Relaxed structures: TiWO5

Films of TiWO5 with (010) faces were cut to different thicknesses. Each has the bulk's composition, and bare surfaces. Indices refer to the conventional cell of the ordered crystal (Cm). The in-plane lattice was held at the bulk's, and all atoms relaxed.

TiWO5 (Cm), relaxed in HSE06:
{"group": "Cm", "cell": {"a": 12.456, "b": 3.768, "c": 3.916, "beta": 90.43}, "sites": [["O", "2a", 0.1458, 0, 0.501], ["O", "2a", 0.1927, 0.5, 0.0083], ["O", "2a", 0.3251, 0, 0.9954], ["O", "2a", 0.3485, 0.5, 0.4873], ["O", "2a", 0.4911, 0.5, 0.0016], ["Ti", "2a", 0.147, 0, 0.0776], ["W", "2a", 0.3498, 0.5, 0.9289]]}

The (010) surface of TiWO5 (Cm), 3.8 Å film, relaxed in HSE06:
14
Lattice="3.9145 0.0016 0 -0.0975 12.4573 0 0 0 14.8896" pbc="T T F"
O 0.071 2.366 5.91
O 1.983 4.479 6.098
Ti 3.605 4.513 6.559
O 3.752 9.808 6.703
O 3.819 6.301 6.97
O 1.917 8.042 7.055
W 0.171 8.098 7.329
W 0.219 1.87 7.56
O 1.966 1.814 7.835
O 3.867 0.072 7.919
O 3.801 3.579 8.187
Ti 3.556 10.741 8.331
O 1.934 10.708 8.792
O 0.022 8.595 8.98

The (010) surface of TiWO5 (Cm), 3.8 Å film, relaxed in PBEsol:
14
Lattice="3.8735 0.0001 0 -0.1013 12.4914 0 0 0 14.8896" pbc="T T F"
O 0.074 2.343 5.942
O 1.943 4.469 6.085
Ti 3.602 4.517 6.553
O 3.707 9.879 6.692
O 3.779 6.306 6.97
O 1.903 8.077 6.959
W 0.131 8.129 7.276
W 0.182 1.883 7.613
O 3.83 0.061 7.919
O 1.953 1.831 7.931
O 3.758 3.633 8.197
Ti 3.552 10.762 8.337
O 1.893 10.715 8.805
O 0.023 8.589 8.948

The (010) surface of TiWO5 (Cm), 3.8 Å film, relaxed in r2SCAN:
14
Lattice="3.9041 -0.0005 0 -0.1042 12.4904 0 0 0 14.8896" pbc="T T F"
O 0.073 2.356 5.914
O 1.96 4.482 6.087
Ti 3.61 4.523 6.548
O 3.738 9.852 6.704
O 3.805 6.31 6.979
O 1.912 8.068 7.016
W 0.155 8.124 7.314
W 0.207 1.878 7.576
O 3.857 0.065 7.91
O 1.964 1.823 7.873
O 3.79 3.607 8.186
Ti 3.558 10.768 8.342
O 1.908 10.727 8.803
O 0.021 8.601 8.976

The (010) surface of TiWO5 (Cm), 5.7 Å film, relaxed in HSE06:
21
Lattice="3.9145 0.0016 0 -0.0975 12.4573 0 0 0 16.7792" pbc="T T F"
O -0.046 6.595 5.558
O 1.947 4.585 6.235
Ti 3.604 4.415 6.538
O 3.824 2.576 6.612
W 0.228 7.852 6.74
O 1.976 7.886 6.814
O -0.072 9.656 6.796
O 3.898 0.273 8.39
W 0.162 2.048 8.39
O 1.909 2.139 8.39
O 3.779 4.362 8.39
O -0.016 7.045 8.39
O 1.925 10.808 8.39
Ti 3.589 10.787 8.39
W 0.228 7.852 10.039
O 1.976 7.886 9.965
O -0.072 9.656 9.983
O 3.824 2.576 10.167
Ti 3.604 4.415 10.241
O 1.947 4.585 10.544
O -0.046 6.595 11.222

The (010) surface of TiWO5 (Cm), 5.7 Å film, relaxed in PBEsol:
21
Lattice="3.8735 0.0001 0 -0.1013 12.4914 0 0 0 16.7792" pbc="T T F"
O -0.052 6.651 5.509
O 1.921 4.619 6.244
Ti 3.619 4.421 6.538
O 3.794 2.583 6.584
W 0.165 7.858 6.764
O 3.792 9.685 6.809
O 1.945 7.894 6.871
O 3.862 0.281 8.39
W 0.132 2.065 8.39
O 1.912 2.167 8.39
O 3.767 4.344 8.39
O -0.039 6.966 8.39
Ti 3.583 10.806 8.39
O 1.882 10.863 8.39
O 1.945 7.894 9.909
W 0.165 7.858 10.016
O 3.792 9.685 9.971
O 3.794 2.583 10.195
Ti 3.619 4.421 10.241
O 1.921 4.619 10.535
O -0.052 6.651 11.27

The (010) surface of TiWO5 (Cm), 5.7 Å film, relaxed in r2SCAN:
21
Lattice="3.9041 -0.0005 0 -0.1042 12.4904 0 0 0 16.7792" pbc="T T F"
O -0.052 6.617 5.537
O 1.927 4.616 6.245
Ti 3.616 4.436 6.536
O 3.816 2.587 6.599
W 0.203 7.86 6.748
O 1.965 7.894 6.84
O -0.078 9.677 6.796
O 3.89 0.275 8.39
W 0.152 2.059 8.39
O 1.914 2.16 8.39
O 3.785 4.371 8.39
O -0.031 7.017 8.39
O 1.903 10.837 8.39
Ti 3.592 10.807 8.39
O 1.965 7.894 9.939
W 0.203 7.86 10.031
O -0.078 9.677 9.983
O 3.816 2.587 10.18
Ti 3.616 4.436 10.243
O 1.927 4.616 10.535
O -0.052 6.617 11.242

The (010) surface of TiWO5 (Cm), 7.6 Å film, relaxed in HSE06:
28
Lattice="3.9145 0.0016 0 -0.0975 12.4573 0 0 0 18.6689" pbc="T T F"
O 0.004 2.694 6.107
O 3.847 6.475 6.292
O 1.938 4.606 6.424
Ti 3.59 4.54 6.659
O 3.786 9.656 7.179
O 0.012 0.118 7.255
O 1.932 7.92 7.33
W 0.184 7.864 7.386
W 0.237 1.838 7.655
O 1.979 1.898 7.859
O 3.843 3.807 8.409
Ti 3.56 11.017 8.447
O 1.91 11.193 8.64
O -0.054 7.36 9.072
O -0.005 1.132 9.597
O 1.959 4.964 10.029
Ti 3.609 4.788 10.222
O 3.794 10.036 10.26
O 1.93 8.126 10.81
W 0.188 8.067 11.014
W 0.233 1.635 11.283
O 1.981 1.691 11.339
O -0.037 6.346 11.414
O 3.835 3.427 11.489
Ti 3.542 10.769 12.01
O 1.889 10.834 12.245
O 3.896 0.246 12.377
O -0.045 8.923 12.562

The (010) surface of TiWO5 (Cm), 7.6 Å film, relaxed in PBEsol:
28
Lattice="3.8735 0.0001 0 -0.1013 12.4914 0 0 0 18.6689" pbc="T T F"
O -0.008 2.748 6.098
O 3.81 6.526 6.302
O 1.907 4.661 6.506
Ti 3.599 4.57 6.726
O 0.014 0.105 7.136
O 3.752 9.676 7.235
W 0.132 7.865 7.47
O 1.912 7.932 7.458
W 0.187 1.812 7.622
O 1.963 1.888 7.848
O 3.814 3.807 8.447
Ti 3.562 11.083 8.448
O 1.879 11.284 8.631
O 3.806 7.238 9.144
O 3.857 0.993 9.524
O 1.929 5.038 10.038
Ti 3.613 4.837 10.221
O 3.763 10.052 10.222
O 1.912 8.134 10.821
W 0.137 8.057 11.046
W 0.182 1.62 11.199
O 1.963 1.687 11.211
O 3.803 3.43 11.434
O -0.036 6.35 11.533
Ti 3.549 10.815 11.943
O 1.856 10.907 12.163
O 3.86 0.281 12.367
O -0.059 8.994 12.571

The (010) surface of TiWO5 (Cm), 7.6 Å film, relaxed in r2SCAN:
28
Lattice="3.9041 -0.0005 0 -0.1042 12.4904 0 0 0 18.6689" pbc="T T F"
O -0.008 2.736 6.073
O 3.84 6.544 6.328
O 1.925 4.659 6.46
Ti 3.607 4.57 6.688
O 0.016 0.1 7.116
O 3.781 9.664 7.285
W 0.16 7.865 7.507
O 1.924 7.923 7.504
W 0.21 1.802 7.589
O 1.969 1.885 7.816
O 3.835 3.816 8.415
Ti 3.57 11.101 8.484
O 1.896 11.296 8.652
O 3.833 7.223 9.174
O 3.885 0.978 9.495
O 1.948 5.051 10.017
Ti 3.622 4.856 10.185
O 3.782 10.061 10.253
O 1.917 8.13 10.852
W 0.158 8.047 11.08
W 0.212 1.62 11.162
O 1.976 1.678 11.164
O 3.833 3.419 11.384
O -0.036 6.345 11.553
Ti 3.555 10.816 11.981
O 1.873 10.904 12.209
O 3.892 0.299 12.341
O -0.06 8.981 12.596

The (010) surface of TiWO5 (Cm), 9.4 Å film, relaxed in HSE06:
35
Lattice="3.9145 0.0016 0 -0.0975 12.4573 0 0 0 20.5585" pbc="T T F"
O 1.935 8.13 6.131
O 1.945 4.344 6.167
O 3.826 6.351 6.257
O 3.779 9.895 6.513
O 3.883 2.368 6.59
Ti 3.581 4.343 6.561
W 0.242 8.104 6.571
W 0.162 1.931 8.322
Ti 3.574 10.704 8.34
O 3.848 0.123 8.361
O 1.904 1.956 8.432
O 3.753 4.015 8.37
O 0.178 8.143 8.363
O 1.914 10.544 8.378
O 3.818 2.35 10.279
Ti 3.485 4.39 10.279
O 1.834 4.495 10.279
O 0.01 6.333 10.279
W 0.358 8.055 10.279
O 2.087 8.083 10.279
O -0.042 9.971 10.279
O 1.904 1.956 12.127
O 3.848 0.123 12.198
W 0.162 1.931 12.236
O 3.753 4.015 12.188
O 0.178 8.143 12.195
O 1.914 10.544 12.181
Ti 3.574 10.704 12.218
O 3.883 2.368 13.969
Ti 3.581 4.343 13.997
W 0.242 8.104 13.988
O 3.779 9.895 14.045
O 3.826 6.351 14.301
O 1.945 4.344 14.391
O 1.935 8.13 14.428

The (010) surface of TiWO5 (Cm), 9.4 Å film, relaxed in PBEsol:
35
Lattice="3.8735 0.0001 0 -0.1013 12.4914 0 0 0 20.5585" pbc="T T F"
O 1.93 8.163 6.082
O 1.893 4.353 6.159
O 3.792 6.351 6.283
O 3.745 9.948 6.523
O 3.836 2.372 6.569
Ti 3.564 4.351 6.559
W 0.213 8.132 6.556
O 3.808 0.112 8.348
W 0.126 1.937 8.317
Ti 3.567 10.729 8.341
O 1.899 1.965 8.431
O 3.716 4.028 8.367
O 0.174 8.158 8.355
O 1.873 10.548 8.383
O 3.783 2.352 10.279
Ti 3.473 4.399 10.279
O 1.792 4.498 10.279
O 0.004 6.338 10.279
W 0.311 8.088 10.279
O 2.072 8.124 10.279
O -0.035 10.017 10.279
O 1.899 1.965 12.127
O 3.808 0.112 12.21
W 0.126 1.937 12.242
O 3.716 4.028 12.192
O 0.174 8.158 12.204
O 1.873 10.548 12.175
Ti 3.567 10.729 12.217
O 3.836 2.372 13.99
Ti 3.564 4.351 14
W 0.213 8.132 14.002
O 3.745 9.948 14.035
O 3.792 6.351 14.276
O 1.893 4.353 14.399
O 1.93 8.163 14.477

The (010) surface of TiWO5 (Cm), 9.4 Å film, relaxed in r2SCAN:
35
Lattice="3.9041 -0.0005 0 -0.1042 12.4904 0 0 0 20.5585" pbc="T T F"
O 1.935 8.155 6.112
O 1.916 4.353 6.165
O 3.815 6.36 6.258
O 3.77 9.932 6.5
O 3.867 2.366 6.579
Ti 3.58 4.356 6.555
W 0.23 8.13 6.561
W 0.151 1.933 8.319
Ti 3.575 10.723 8.336
O 3.84 0.113 8.358
O 1.907 1.963 8.432
O 3.748 4.03 8.366
O 0.163 8.173 8.359
O 1.892 10.546 8.375
O 3.809 2.353 10.279
Ti 3.485 4.403 10.279
O 1.813 4.5 10.279
O 0.005 6.348 10.279
W 0.34 8.085 10.279
O 2.081 8.116 10.279
O -0.041 10.011 10.279
O 1.907 1.963 12.126
O 3.84 0.113 12.2
W 0.151 1.933 12.239
O 3.748 4.03 12.193
O 0.163 8.173 12.199
O 1.892 10.546 12.183
Ti 3.575 10.723 12.222
O 3.867 2.366 13.979
Ti 3.58 4.356 14.003
W 0.23 8.13 13.997
O 3.77 9.932 14.058
O 3.815 6.36 14.3
O 1.916 4.353 14.393
O 1.935 8.155 14.447
